Relaxed structures: Mg3HgZn2Te6

In Mg3HgZn2Te6, one Hg atom in 4 was replaced by Ag or Tl. All runs used one cell of 48 atoms, in which the atoms and the lattice relaxed.

Mg3HgZn2Te6 (P3m1), relaxed in r2SCAN:
{"group": "P3m1", "cell": {"a": 4.488, "c": 22.232}, "sites": [["Hg", "1a", 0, 0, 0.8406], ["Mg", "1a", 0, 0, 0.1676], ["Mg", "1a", 0, 0, 0.4948], ["Mg", "1c", "2/3", "1/3", 0.665], ["Te", "1a", 0, 0, 0.294], ["Te", "1a", 0, 0, 0.6206], ["Te", "1a", 0, 0, 0.9675], ["Te", "1c", "2/3", "1/3", 0.1234], ["Te", "1c", "2/3", "1/3", 0.4507], ["Te", "1c", "2/3", "1/3", 0.791], ["Zn", "1c", "2/3", "1/3", 0.0036], ["Zn", "1c", "2/3", "1/3", 0.3313]]}

Ag substituting for Hg in Mg3HgZn2Te6 (P3m1), 1 in 4, spin-polarized, relaxed in r2SCAN:
{"group": "P3m1", "cell": {"a": 8.935, "c": 22.291}, "sites": [["Ag", "1a", 0, 0, 0.8421], ["Hg", "3d", 0.5028, 0.0057, 0.8408], ["Mg", "1a", 0, 0, 0.1674], ["Mg", "1a", 0, 0, 0.4952], ["Mg", "1b", "1/3", "2/3", 0.6657], ["Mg", "3d", 0.0006, 0.5003, 0.1677], ["Mg", "3d", 0.3342, 0.1671, 0.6654], ["Mg", "3d", 0.5, 0, 0.4949], ["Te", "1a", 0, 0, 0.2936], ["Te", "1a", 0, 0, 0.6207], ["Te", "1a", 0, 0, 0.9658], ["Te", "1b", "1/3", "2/3", 0.1221], ["Te", "1b", "1/3", "2/3", 0.4505], ["Te", "1b", "1/3", "2/3", 0.7918], ["Te", "3d", 0.0002, 0.5001, 0.2938], ["Te", "3d", 0.0004, 0.5002, 0.6205], ["Te", "3d", 0.3248, 0.1624, 0.7913], ["Te", "3d", 0.3332, 0.1666, 0.4504], ["Te", "3d", 0.334, 0.167, 0.1233], ["Te", "3d", 0.5006, 0.0012, 0.9671], ["Zn", "1b", "1/3", "2/3", 0.0024], ["Zn", "1b", "1/3", "2/3", 0.3314], ["Zn", "3d", 0.3278, 0.1639, 0.004], ["Zn", "3d", 0.3331, 0.1666, 0.3312]]}

Ag substituting for Hg in Mg3HgZn2Te6 (P3m1), 1 in 4, spin-polarized, relaxed in PBEsol:
{"group": "P3m1", "cell": {"a": 8.867, "c": 22.17}, "sites": [["Ag", "1a", 0, 0, 0.8428], ["Hg", "3d", 0.5031, 0.0061, 0.8408], ["Mg", "1a", 0, 0, 0.1673], ["Mg", "1a", 0, 0, 0.4954], ["Mg", "1b", "1/3", "2/3", 0.6666], ["Mg", "3d", 0.0008, 0.5004, 0.1677], ["Mg", "3d", 0.3341, 0.1671, 0.6666], ["Mg", "3d", 0.5001, 0.0001, 0.495], ["Te", "1a", 0, 0, 0.2938], ["Te", "1a", 0, 0, 0.6209], ["Te", "1a", 0, 0, 0.9652], ["Te", "1b", "1/3", "2/3", 0.121], ["Te", "1b", "1/3", "2/3", 0.4498], ["Te", "1b", "1/3", "2/3", 0.793], ["Te", "3d", 0.0002, 0.5001, 0.294], ["Te", "3d", 0.0003, 0.5001, 0.6206], ["Te", "3d", 0.3228, 0.1614, 0.7927], ["Te", "3d", 0.3331, 0.1666, 0.4496], ["Te", "3d", 0.334, 0.167, 0.1223], ["Te", "3d", 0.5007, 0.0013, 0.9669], ["Zn", "1b", "1/3", "2/3", 0.0016], ["Zn", "1b", "1/3", "2/3", 0.331], ["Zn", "3d", 0.3282, 0.1641, 0.0034], ["Zn", "3d", 0.3331, 0.1666, 0.3307]]}

Tl substituting for Hg in Mg3HgZn2Te6 (P3m1), 1 in 4, spin-polarized, relaxed in r2SCAN:
{"group": "P3m1", "cell": {"a": 8.991, "c": 22.358}, "sites": [["Hg", "3d", 0.0021, 0.5011, 0.8424], ["Mg", "1a", 0, 0, 0.1672], ["Mg", "1a", 0, 0, 0.4954], ["Mg", "1b", "1/3", "2/3", 0.6648], ["Mg", "3d", 0.0005, 0.5003, 0.4931], ["Mg", "3d", 0.001, 0.5005, 0.1692], ["Mg", "3d", 0.3377, 0.1688, 0.6619], ["Te", "1a", 0, 0, 0.2935], ["Te", "1a", 0, 0, 0.6209], ["Te", "1a", 0, 0, 0.9755], ["Te", "1b", "1/3", "2/3", 0.1238], ["Te", "1b", "1/3", "2/3", 0.4496], ["Te", "1b", "1/3", "2/3", 0.7913], ["Te", "3d", 0, 0.5, 0.2946], ["Te", "3d", 0.003, 0.5015, 0.6181], ["Te", "3d", 0.3323, 0.1661, 0.4502], ["Te", "3d", 0.3357, 0.1678, 0.1255], ["Te", "3d", 0.352, 0.176, 0.7867], ["Te", "3d", 0.5003, 0.0006, 0.9685], ["Tl", "1a", 0, 0, 0.8381], ["Zn", "1b", "1/3", "2/3", 0.0045], ["Zn", "1b", "1/3", "2/3", 0.3312], ["Zn", "3d", 0.3323, 0.1661, 0.3313], ["Zn", "3d", 0.3338, 0.1669, 0.0065]]}

Tl substituting for Hg in Mg3HgZn2Te6 (P3m1), 1 in 4, spin-polarized, relaxed in PBEsol:
{"group": "P3m1", "cell": {"a": 8.938, "c": 22.189}, "sites": [["Hg", "3d", 0.0054, 0.5027, 0.8437], ["Mg", "1a", 0, 0, 0.1674], ["Mg", "1a", 0, 0, 0.4956], ["Mg", "1b", "1/3", "2/3", 0.6647], ["Mg", "3d", 0.0002, 0.5001, 0.4929], ["Mg", "3d", 0.0004, 0.5002, 0.169], ["Mg", "3d", 0.3374, 0.1687, 0.6631], ["Te", "1a", 0, 0, 0.2938], ["Te", "1a", 0, 0, 0.6218], ["Te", "1a", 0, 0, 0.9725], ["Te", "1b", "1/3", "2/3", 0.1237], ["Te", "1b", "1/3", "2/3", 0.449], ["Te", "1b", "1/3", "2/3", 0.7916], ["Te", "3d", 0.0001, 0.5, 0.969], ["Te", "3d", 0.0023, 0.5012, 0.6186], ["Te", "3d", 0.3319, 0.1659, 0.4497], ["Te", "3d", 0.3348, 0.1674, 0.124], ["Te", "3d", 0.353, 0.1765, 0.7889], ["Te", "3d", 0.5001, 0.0003, 0.2949], ["Tl", "1a", 0, 0, 0.8366], ["Zn", "1b", "1/3", "2/3", 0.0047], ["Zn", "1b", "1/3", "2/3", 0.3301], ["Zn", "3d", 0.3322, 0.1661, 0.3305], ["Zn", "3d", 0.3338, 0.1669, 0.0051]]}
